Relaxed structures: InGaAl2N4

In InGaAl2N4, every Ga atom was replaced by B, Sc, As or Y. Each began in the structure of InGaAl2N4, and the atoms and the lattice relaxed within its symmetry.

InScAl2N4 (P-42m), relaxed in PBEsol:
{"group": "P-42m", "cell": {"a": 4.588, "c": 4.744}, "sites": [["Al", "2f", 0, 0.5, 0.5], ["In", "1d", 0.5, 0.5, 0], ["N", "4n", 0.2431, 0.2431, 0.2833], ["Sc", "1a", 0, 0, 0]]}

InYAl2N4 (P-42m), relaxed in PBEsol:
{"group": "P-42m", "cell": {"a": 4.676, "c": 4.863}, "sites": [["Al", "2f", 0, 0.5, 0.5], ["In", "1d", 0.5, 0.5, 0], ["N", "4n", 0.2529, 0.2529, 0.2936], ["Y", "1a", 0, 0, 0]]}

InScAl2N4 (P-42m), held on the lattice of InGaAl2N4, relaxed in PBEsol:
{"group": "P-42m", "cell": {"a": 4.562, "c": 4.546}, "sites": [["Al", "2f", 0, 0.5, 0.5], ["In", "1d", 0.5, 0.5, 0], ["N", "4n", 0.2435, 0.2435, 0.2852], ["Sc", "1a", 0, 0, 0]]}
